Computed properties of TaNbRu6 (P4/mmm)

The starting structure is that of NbRu3 (Pm-3m), with half of the Nb replaced by Ta in one ordered arrangement.

How was it computed?
The geometry is from PBEsol (VASP, 450 eV cutoff) under symmetry constraints. Values from the machine-learned potential PET-OMat-S follow a separate relaxation.

Computing times, on virtual CPUs of a shared server
Method | k-points | One run
PBEsol (VASP) | 9×9×5 | 3.2 min on 1 CPU
PET-OMat-S | n/a | under 1 s on 1 CPU
One run is the wall time to compute the 8-atom cell from scratch, at fixed geometry with those k-points, plus any analysis of its bands, orbitals and charges, which differs between methods.

The density of states is a broadened average over interpolated bands, and can be 20% or more from the value at the Fermi level itself.

What does the calculation predict?
Method | Formation energy (eV/atom) | Volume per atom (Å³) | Bulk modulus (GPa) | Density of states at E_F (states/eV per atom)
PBEsol | −0.150 | 14.29 | n/a | 1.13
PET-OMat-S | −0.139 | 14.81 | 253 | n/a

It has no band gap in PBEsol, and the states at the Fermi level are mainly Ru d.

What is known of its stability?
At 0 K, PET-OMat-S finds no imaginary vibration in a supercell of 32 atoms.

Where are the atoms?
The crystal is tetragonal, P4/mmm (No. 123), with a = 3.859 Å, c = 7.678 Å. Its sites are Nb 1b (0, 0, 1/2); Ru 1c (1/2, 1/2, 0), 4i (0, 1/2, 0.250), 1d (1/2, 1/2, 1/2); Ta 1a (0, 0, 0).